Relaxed structures: Sr4Bi2PN

In Sr4Bi2PN, every Sr atom was replaced by Ca, Ba or Pb. Each began in the structure of Sr4Bi2PN, and the atoms and the lattice relaxed within its symmetry.

Sr4Bi2PN (Amm2), relaxed in PBEsol (SIESTA):
{"group": "Amm2", "cell": {"a": 5.634, "b": 4.017, "c": 21.204}, "sites": [["Bi", "2a", 0, 0, 0.0405], ["Bi", "2b", 0.5, 0, 0.9683], ["N", "2b", 0.5, 0, 0.19], ["P", "2a", 0, 0, 0.8074], ["Sr", "2a", 0, 0, 0.2049], ["Sr", "2a", 0, 0, 0.4048], ["Sr", "2b", 0.5, 0, 0.6111], ["Sr", "2b", 0.5, 0, 0.7729]]}

Ca4Bi2PN (Amm2), relaxed in PBE (VASP):
{"group": "Amm2", "cell": {"a": 5.485, "b": 3.841, "c": 20.428}, "sites": [["Bi", "2a", 0, 0, 0.0421], ["Bi", "2b", 0.5, 0, 0.9671], ["Ca", "2a", 0, 0, 0.207], ["Ca", "2a", 0, 0, 0.4006], ["Ca", "2b", 0.5, 0, 0.6159], ["Ca", "2b", 0.5, 0, 0.7708], ["N", "2b", 0.5, 0, 0.1912], ["P", "2a", 0, 0, 0.8054]]}

Ca4Bi2PN (Amm2), relaxed in PBEsol (SIESTA):
{"group": "Amm2", "cell": {"a": 5.42, "b": 3.792, "c": 20.073}, "sites": [["Bi", "2a", 0, 0, 0.0427], ["Bi", "2b", 0.5, 0, 0.9647], ["Ca", "2a", 0, 0, 0.2063], ["Ca", "2a", 0, 0, 0.4023], ["Ca", "2b", 0.5, 0, 0.6152], ["Ca", "2b", 0.5, 0, 0.7718], ["N", "2b", 0.5, 0, 0.191], ["P", "2a", 0, 0, 0.8061]]}

Ba4Bi2PN (Amm2), unstable to distortion according to a learned potential, relaxed in PBE (VASP):
{"group": "Amm2", "cell": {"a": 5.944, "b": 4.22, "c": 22.997}, "sites": [["Ba", "2a", 0, 0, 0.2041], ["Ba", "2a", 0, 0, 0.4035], ["Ba", "2b", 0.5, 0, 0.6112], ["Ba", "2b", 0.5, 0, 0.7725], ["Bi", "2a", 0, 0, 0.0365], ["Bi", "2b", 0.5, 0, 0.976], ["N", "2b", 0.5, 0, 0.1905], ["P", "2a", 0, 0, 0.8057]]}

Ba4Bi2PN (Amm2), unstable to distortion according to a learned potential, relaxed in PBEsol (SIESTA):
{"group": "Amm2", "cell": {"a": 5.875, "b": 4.163, "c": 22.527}, "sites": [["Ba", "2a", 0, 0, 0.2029], ["Ba", "2a", 0, 0, 0.4056], ["Ba", "2b", 0.5, 0, 0.6098], ["Ba", "2b", 0.5, 0, 0.7737], ["Bi", "2a", 0, 0, 0.0374], ["Bi", "2b", 0.5, 0, 0.9739], ["N", "2b", 0.5, 0, 0.1905], ["P", "2a", 0, 0, 0.8062]]}

Pb4Bi2PN (Amm2), unstable to distortion according to a learned potential, relaxed in PBE (VASP):
{"group": "Amm2", "cell": {"a": 5.492, "b": 3.621, "c": 22.287}, "sites": [["Bi", "2a", 0, 0, 0.9558], ["Bi", "2b", 0.5, 0, 0.0399], ["N", "2b", 0.5, 0, 0.7983], ["P", "2a", 0, 0, 0.1978], ["Pb", "2a", 0, 0, 0.6005], ["Pb", "2a", 0, 0, 0.8014], ["Pb", "2b", 0.5, 0, 0.225], ["Pb", "2b", 0.5, 0, 0.3812]]}

Pb4Bi2PN (Amm2), unstable to distortion according to a learned potential, relaxed in PBEsol (SIESTA):
{"group": "Amm2", "cell": {"a": 5.436, "b": 3.59, "c": 21.916}, "sites": [["Bi", "2a", 0, 0, 0.0446], ["Bi", "2b", 0.5, 0, 0.9571], ["N", "2b", 0.5, 0, 0.202], ["P", "2a", 0, 0, 0.8022], ["Pb", "2a", 0, 0, 0.1979], ["Pb", "2a", 0, 0, 0.4003], ["Pb", "2b", 0.5, 0, 0.618], ["Pb", "2b", 0.5, 0, 0.7778]]}

Ca4Bi2PN (Amm2), held on the lattice of Sr4Bi2PN, relaxed in r2SCAN (our DFT code):
{"group": "Amm2", "cell": {"a": 5.641, "b": 4.085, "c": 21.474}, "sites": [["Bi", "2a", 0, 0, 0.0416], ["Bi", "2b", 0.5, 0, 0.9743], ["Ca", "2a", 0, 0, 0.2104], ["Ca", "2a", 0, 0, 0.3955], ["Ca", "2b", 0.5, 0, 0.6176], ["Ca", "2b", 0.5, 0, 0.7653], ["N", "2b", 0.5, 0, 0.1917], ["P", "2a", 0, 0, 0.8036]]}

Ca4Bi2PN (Amm2), held on the lattice of Sr4Bi2PN, relaxed in PBE (VASP):
{"group": "Amm2", "cell": {"a": 5.701, "b": 4.07, "c": 21.638}, "sites": [["Bi", "2a", 0, 0, 0.0412], ["Bi", "2b", 0.5, 0, 0.9738], ["Ca", "2a", 0, 0, 0.2105], ["Ca", "2a", 0, 0, 0.3945], ["Ca", "2b", 0.5, 0, 0.6186], ["Ca", "2b", 0.5, 0, 0.7659], ["N", "2b", 0.5, 0, 0.1923], ["P", "2a", 0, 0, 0.8032]]}

Ca4Bi2PN (Amm2), held on the lattice of Sr4Bi2PN, relaxed in PBEsol (SIESTA):
{"group": "Amm2", "cell": {"a": 5.632, "b": 4.019, "c": 21.2}, "sites": [["Bi", "2a", 0, 0, 0.0415], ["Bi", "2b", 0.5, 0, 0.9714], ["Ca", "2a", 0, 0, 0.2094], ["Ca", "2a", 0, 0, 0.3966], ["Ca", "2b", 0.5, 0, 0.6182], ["Ca", "2b", 0.5, 0, 0.7673], ["N", "2b", 0.5, 0, 0.1919], ["P", "2a", 0, 0, 0.8039]]}
